Relaxed structures: KN3

In KN3, every K atom was replaced by Li, Na or Rb. Each began in the structure of KN3, and the atoms and the lattice relaxed within its symmetry.

KN3 (I4/mcm), relaxed in optPBE-vdW (VASP):
{"group": "I4/mcm", "cell": {"a": 6.16, "c": 7.051}, "sites": [["K", "4a", 0, 0, 0.25], ["N", "4d", 0, 0.5, 0], ["N", "8h", 0.1366, 0.3634, 0]]}

KN3 (I4/mcm), relaxed in LDA (SIESTA):
{"group": "I4/mcm", "cell": {"a": 5.91, "c": 6.764}, "sites": [["K", "4a", 0, 0, 0.25], ["N", "4d", 0, 0.5, 0], ["N", "8h", 0.1439, 0.3561, 0]]}

LiN3 (I4/mcm), unstable to distortion according to a learned potential, relaxed in PBEsol (our DFT code):
{"group": "I4/mcm", "cell": {"a": 5.401, "c": 5.662}, "sites": [["Li", "4a", 0, 0, 0.25], ["N", "4d", 0, 0.5, 0], ["N", "8h", 0.1538, 0.3462, 0]]}

LiN3 (I4/mcm), unstable to distortion according to a learned potential, relaxed in optPBE-vdW (VASP):
{"group": "I4/mcm", "cell": {"a": 5.478, "c": 5.753}, "sites": [["Li", "4a", 0, 0, 0.25], ["N", "4d", 0, 0.5, 0], ["N", "8h", 0.1528, 0.3472, 0]]}

LiN3 (I4/mcm), unstable to distortion according to a learned potential, relaxed in LDA (SIESTA):
{"group": "I4/mcm", "cell": {"a": 5.324, "c": 5.49}, "sites": [["Li", "4a", 0, 0, 0.25], ["N", "4d", 0, 0.5, 0], ["N", "8h", 0.1587, 0.3413, 0]]}

NaN3 (I4/mcm), unstable to distortion according to a learned potential, relaxed in optPBE-vdW (VASP):
{"group": "I4/mcm", "cell": {"a": 5.739, "c": 6.239}, "sites": [["N", "4d", 0, 0.5, 0], ["N", "8h", 0.1462, 0.3538, 0], ["Na", "4a", 0, 0, 0.25]]}

NaN3 (I4/mcm), unstable to distortion according to a learned potential, relaxed in r2SCAN+D3(BJ) (our DFT code):
{"group": "I4/mcm", "cell": {"a": 5.647, "c": 6.091}, "sites": [["N", "4d", 0, 0.5, 0], ["N", "8h", 0.1468, 0.3532, 0], ["Na", "4a", 0, 0, 0.25]]}

NaN3 (I4/mcm), unstable to distortion according to a learned potential, relaxed in LDA (SIESTA):
{"group": "I4/mcm", "cell": {"a": 5.56, "c": 5.961}, "sites": [["N", "4d", 0, 0.5, 0], ["N", "8h", 0.1524, 0.3476, 0], ["Na", "4a", 0, 0, 0.25]]}

RbN3 (I4/mcm), relaxed in optPBE-vdW (VASP):
{"group": "I4/mcm", "cell": {"a": 6.367, "c": 7.493}, "sites": [["N", "4d", 0, 0.5, 0], ["N", "8h", 0.1323, 0.3677, 0], ["Rb", "4a", 0, 0, 0.25]]}

RbN3 (I4/mcm), relaxed in LDA (SIESTA):
{"group": "I4/mcm", "cell": {"a": 6.1, "c": 7.23}, "sites": [["N", "4d", 0, 0.5, 0], ["N", "8h", 0.1396, 0.3604, 0], ["Rb", "4a", 0, 0, 0.25]]}

RbN3 (I4/mcm), held on the lattice of KN3, relaxed in r2SCAN (our DFT code):
{"group": "I4/mcm", "cell": {"a": 6.1, "c": 7.015}, "sites": [["N", "4d", 0, 0.5, 0], ["N", "8h", 0.1361, 0.3639, 0], ["Rb", "4a", 0, 0, 0.25]]}

RbN3 (I4/mcm), held on the lattice of KN3, relaxed in PBEsol (our DFT code):
{"group": "I4/mcm", "cell": {"a": 6.064, "c": 7.045}, "sites": [["N", "4d", 0, 0.5, 0], ["N", "8h", 0.1375, 0.3625, 0], ["Rb", "4a", 0, 0, 0.25]]}

RbN3 (I4/mcm), held on the lattice of KN3, relaxed in optPBE-vdW (VASP):
{"group": "I4/mcm", "cell": {"a": 6.159, "c": 7.05}, "sites": [["N", "4d", 0, 0.5, 0], ["N", "8h", 0.1364, 0.3636, 0], ["Rb", "4a", 0, 0, 0.25]]}

RbN3 (I4/mcm), held on the lattice of KN3, relaxed in LDA (SIESTA):
{"group": "I4/mcm", "cell": {"a": 5.91, "c": 6.763}, "sites": [["N", "4d", 0, 0.5, 0], ["N", "8h", 0.1436, 0.3564, 0], ["Rb", "4a", 0, 0, 0.25]]}
